Relaxed structures: Mg2PdBi

One point defect at a time was put into Mg2PdBi: Pd-on-Mg antisite; Pd vacancy; Pd-on-Bi antisite. The perfect cell has 32 atoms. Its lattice was held, and the atoms relaxed.

Mg2PdBi (P4/mmm), relaxed in r2SCAN:
{"group": "P4/mmm", "cell": {"a": 3.324, "c": 7.592}, "sites": [["Bi", "1d", 0.5, 0.5, 0.5], ["Mg", "2g", 0, 0, 0.1915], ["Pd", "1c", 0.5, 0.5, 0]]}

A neutral Pd-on-Mg antisite in Mg2PdBi (P4/mmm), 32-atom cell, relaxed in r2SCAN:
{"group": "I4mm", "cell": {"a": 9.402, "c": 15.184}, "sites": [["Bi", "8d", 0, 0.2463, 0.2438], ["Bi", "8d", 0, 0.2489, 0.7519], ["Mg", "2a", 0, 0, 0.4045], ["Mg", "2a", 0, 0, 0.5987], ["Mg", "2a", 0, 0, 0.9259], ["Mg", "4b", 0, 0.5, 0.0974], ["Mg", "4b", 0, 0.5, 0.4019], ["Mg", "8c", 0.2415, 0.2415, 0.0943], ["Mg", "8c", 0.2466, 0.2466, 0.4019], ["Pd", "2a", 0, 0, 0.1091], ["Pd", "8d", 0, 0.2486, 0.5026], ["Pd", "8d", 0, 0.2614, 0.9964]]}

A neutral Pd-on-Mg antisite in Mg2PdBi (P4/mmm), 32-atom cell, relaxed in PBEsol:
{"group": "I4mm", "cell": {"a": 9.331, "c": 15.198}, "sites": [["Bi", "8d", 0, 0.2459, 0.2432], ["Bi", "8d", 0, 0.2491, 0.7514], ["Mg", "2a", 0, 0, 0.404], ["Mg", "2a", 0, 0, 0.5984], ["Mg", "2a", 0, 0, 0.9233], ["Mg", "4b", 0, 0.5, 0.0974], ["Mg", "4b", 0, 0.5, 0.4022], ["Mg", "8c", 0.2422, 0.2422, 0.0947], ["Mg", "8c", 0.2471, 0.2471, 0.4021], ["Pd", "2a", 0, 0, 0.1103], ["Pd", "8d", 0, 0.2489, 0.5024], ["Pd", "8d", 0, 0.2594, 0.9974]]}

A neutral Pd vacancy in Mg2PdBi (P4/mmm), 32-atom cell, relaxed in r2SCAN:
{"group": "I4/mmm", "cell": {"a": 9.402, "c": 15.184}, "sites": [["Bi", "4d", 0, 0.5, 0.25], ["Bi", "4e", 0, 0, 0.2347], ["Bi", "8f", 0.25, 0.25, 0.25], ["Mg", "16n", 0, 0.2481, 0.4026], ["Mg", "16n", 0, 0.2501, 0.0944], ["Pd", "2b", 0, 0, 0.5], ["Pd", "4c", 0, 0.5, 0], ["Pd", "8h", 0.2457, 0.2457, 0.5]]}

A neutral Pd vacancy in Mg2PdBi (P4/mmm), 32-atom cell, relaxed in PBEsol:
{"group": "I4/mmm", "cell": {"a": 9.331, "c": 15.198}, "sites": [["Bi", "4d", 0, 0.5, 0.25], ["Bi", "4e", 0, 0, 0.2383], ["Bi", "8f", 0.25, 0.25, 0.25], ["Mg", "16n", 0, 0.2485, 0.4024], ["Mg", "16n", 0, 0.249, 0.0943], ["Pd", "2b", 0, 0, 0.5], ["Pd", "4c", 0, 0.5, 0], ["Pd", "8h", 0.2455, 0.2455, 0.5]]}

A neutral Pd-on-Bi antisite in Mg2PdBi (P4/mmm), 32-atom cell, relaxed in r2SCAN:
{"group": "I4mm", "cell": {"a": 9.402, "c": 15.184}, "sites": [["Bi", "2a", 0, 0, 0.7526], ["Bi", "4b", 0, 0.5, 0.2533], ["Bi", "8c", 0.211, 0.211, 0.2503], ["Mg", "8d", 0, 0.2399, 0.0909], ["Mg", "8d", 0, 0.2406, 0.4117], ["Mg", "8d", 0, 0.2549, 0.8971], ["Mg", "8d", 0, 0.2562, 0.607], ["Pd", "2a", 0, 0, 0.2047], ["Pd", "2a", 0, 0, 0.5203], ["Pd", "2a", 0, 0, 0.9865], ["Pd", "4b", 0, 0.5, 0.0026], ["Pd", "8c", 0.249, 0.249, 0.5001]]}

A neutral Pd-on-Bi antisite in Mg2PdBi (P4/mmm), 32-atom cell, relaxed in PBEsol:
{"group": "I4mm", "cell": {"a": 9.331, "c": 15.198}, "sites": [["Bi", "2a", 0, 0, 0.7516], ["Bi", "4b", 0, 0.5, 0.2522], ["Bi", "8c", 0.2157, 0.2157, 0.2505], ["Mg", "8d", 0, 0.2394, 0.0925], ["Mg", "8d", 0, 0.2403, 0.41], ["Mg", "8d", 0, 0.255, 0.8982], ["Mg", "8d", 0, 0.2561, 0.6053], ["Pd", "2a", 0, 0, 0.211], ["Pd", "2a", 0, 0, 0.519], ["Pd", "2a", 0, 0, 0.9876], ["Pd", "4b", 0, 0.5, 0.0024], ["Pd", "8c", 0.2492, 0.2492, 0.5]]}
